Computed properties of Cu2MgTiS2Se2 (Fmm2)

Cu2MgTiS2Se2 was derived from Cu2ZnGeS2Se2 (Fmm2) by replacing Ge by Ti, then replacing Zn by Mg.

How was it computed?
Structure relaxed by HSE06 in our DFT code. Also run on that structure: LDA+U (VASP; U = 4 eV on Mn d, U = 5.2 eV on Cu d, U = 5 eV on Zn d). Relaxed separately: r2SCAN (our DFT code).

Computing times, on virtual CPUs of a shared AMD EPYC server
Method | k-points | One run
HSE06 (our DFT code) | 3×3×3 | 69 s on 1 CPU
r2SCAN (our DFT code) | 5×5×5 | 85 s on 1 CPU
LDA+U (VASP) | 5×5×5 | not given
r2SCAN+rVV10 (our DFT code) | 5×5×5 | 54 s on 1 CPU
MS0 (VASP) | 5×5×5 | not given
r2SCANh (our DFT code) | 3×3×3 | 1.8 min on 1 CPU
One run is the wall time to compute the 8-atom cell from scratch, at fixed geometry with those k-points, plus any analysis of its bands, orbitals and charges, which differs between methods. Semilocal runs correct the energies, forces and stresses of HSE06 (our DFT code) and r2SCANh (our DFT code) for a coarse k-mesh, and a single run's time leaves them out.

The formation energy's elemental references include the S8 molecule. The HSE06 k-mesh is coarse, which can put its gap about 0.05 eV off.

Where are the atoms?
The crystal is orthorhombic (Fmm2). Its primitive cell in POSCAR format:
Cu2MgTiS2Se2
1.0
0 3.9818 5.4218
3.9714 0 5.4218
3.9714 3.9818 0
S Cu Mg Ti Se
2 2 1 1 2
Direct
0.6249 0.1521 0.3751
0.1521 0.6249 0.8479
0.4973 0.4973 0.0027
0.9973 0.9973 0.5027
0.7687 0.7687 0.2313
0.2687 0.2687 0.7313
0.3677 0.8966 0.1034
0.8966 0.3677 0.6323

Mg has 2 S at 2.46 and 2 Se at 2.57 Å; Ti has 2 S at 2.28 and 2 Se at 2.39 Å; Cu has 2 S at 2.32 and 2 Se at 2.47 Å.

What does the calculation predict?
Property | Method and value
Band gap (eV) | HSE06 gives 1.77, r2SCAN gives 0.90, LDA+U gives 0.98
Formation energy (eV/atom) | HSE06 gives −0.967, r2SCAN gives −0.979
Volume per atom (Å³) | HSE06 gives 21.43, r2SCAN gives 21.11
Harmonic-mean electron mass (m_e) | r2SCAN gives 0.791

In HSE06 the gap is nearly direct.

What is known of its stability?
At 0 K, HSE06 finds no imaginary vibration at the zone centre.